Relaxed structures: Pb4Sn3Se7

The Sn and Pb atoms of Pb4Sn3Se7 were arranged in different patterns on the sites that they share. All patterns used one cell of 14 atoms with 7 of these sites, and the atoms and the lattice relaxed.

Pb4Sn3Se7 (R-3m), R-3m order with 43% unlike pairs, relaxed in LDA (VASP):
{"group": "R-3m", "cell": {"a": 4.228, "c": 72.55}, "sites": [["Pb", "6c", 0, 0, 0.2141], ["Pb", "6c", 0, 0, 0.3577], ["Se", "3a", 0, 0, 0], ["Se", "6c", 0, 0, 0.1437], ["Se", "6c", 0, 0, 0.2845], ["Se", "6c", 0, 0, 0.4281], ["Sn", "3b", 0, 0, 0.5], ["Sn", "6c", 0, 0, 0.0717]]}

Pb4Sn3Se7 (R-3m), R-3m order with 29% unlike pairs, relaxed in LDA (VASP):
{"group": "R-3m", "cell": {"a": 4.228, "c": 72.554}, "sites": [["Pb", "6c", 0, 0, 0.0705], ["Pb", "6c", 0, 0, 0.2141], ["Se", "3a", 0, 0, 0], ["Se", "6c", 0, 0, 0.1437], ["Se", "6c", 0, 0, 0.2874], ["Se", "6c", 0, 0, 0.4282], ["Sn", "3b", 0, 0, 0.5], ["Sn", "6c", 0, 0, 0.3564]]}

Pb4Sn3Se7 (R-3m), R-3m order with 14% unlike pairs, relaxed in LDA (VASP):
{"group": "R-3m", "cell": {"a": 4.229, "c": 72.54}, "sites": [["Pb", "6c", 0, 0, 0.073], ["Pb", "6c", 0, 0, 0.3577], ["Se", "3a", 0, 0, 0], ["Se", "6c", 0, 0, 0.1437], ["Se", "6c", 0, 0, 0.2845], ["Se", "6c", 0, 0, 0.431], ["Sn", "3b", 0, 0, 0.5], ["Sn", "6c", 0, 0, 0.2128]]}
